CsCd4P2As (P4/mmm)

This crystal was built from CsMg4P2As (P4/mmm) by replacing Mg by Cd.

How was it computed?
Structure relaxed by r2SCAN in our DFT code. Relaxed separately: the hybrid HSE06 (VASP), PBEsol (our DFT code) and the machine-learned potential SevenNet-0+D3(BJ).

Computing times, on virtual CPUs of a shared AMD EPYC server
Method | k-points | One run
r2SCAN (our DFT code) | 6×6×3 | 43 s on 1 CPU
r2SCAN (VASP) | 6×6×3 | not given
PBEsol (our DFT code) | 6×6×3 | 24 s on 1 CPU
SCAN (GPAW) | 6×6×3 | not given
r2SCANh (our DFT code) | 4×4×2 | 41 s on 2 CPUs
HSE06 (VASP) | 4×4×2 | not given
HSE06 (our DFT code) | 4×4×2 | 61 s on 1 CPU
SevenNet-0+D3(BJ) | n/a | under 1 s on 1 CPU
One run is the wall time to compute the 8-atom cell from scratch, at fixed geometry with those k-points, plus any analysis of its bands, orbitals and charges, which differs between methods. Semilocal runs correct the energies, forces and stresses of r2SCANh (our DFT code), HSE06 (VASP) and HSE06 (our DFT code) for a coarse k-mesh, and a single run's time leaves them out.

The formation energy's elemental references include orthorhombic P. The HSE06 k-mesh is coarse, which can put its gap about 0.1 eV off.

Where are the atoms?
The crystal is tetragonal (P4/mmm). Its primitive cell in POSCAR format:
CsCd4P2As
1.0
4.4699 0 0
0 4.4699 0
0 0 10.8302
Cd P As Cs
4 2 1 1
Direct
0 0.5 0.3349
0 0.5 0.6651
0.5 0 0.3349
0.5 0 0.6651
0.5 0.5 0.2072
0.5 0.5 0.7928
0 0 0.5
0 0 0

What is known of its stability?
At 0 K, r2SCAN finds no imaginary vibration at the zone centre.

What does the calculation predict?
Property | r2SCAN | HSE06 | PBEsol | SevenNet-0+D3(BJ)
Band gap (eV) | 0.84 | 1.11 | 0.43 | n/a
Formation energy (eV/atom) | −0.314 | −0.262 | −0.194 | −0.158
Volume per atom (Å³) | 27.05 | 27.30 | 25.84 | 26.23
Bulk modulus (GPa) | n/a | n/a | 32 | 29
Harmonic-mean electron mass (m_e) | 0.244 | n/a | n/a | n/a
Harmonic-mean hole mass (m_e) | 0.29 | 0.30 | 0.17 | n/a
Shear modulus (GPa) | n/a | n/a | 17 | 10

In r2SCAN the gap is direct; the valence edge is mainly P p and As p; the conduction edge is mainly Cd s. All-electron LDA (VWN) in the program FLEUR disagrees on the harmonic-mean electron mass, giving 0.053 m_e. Local-orbital optB88-vdW in the program SIESTA disagrees on the harmonic-mean electron mass, giving 0.070 m_e.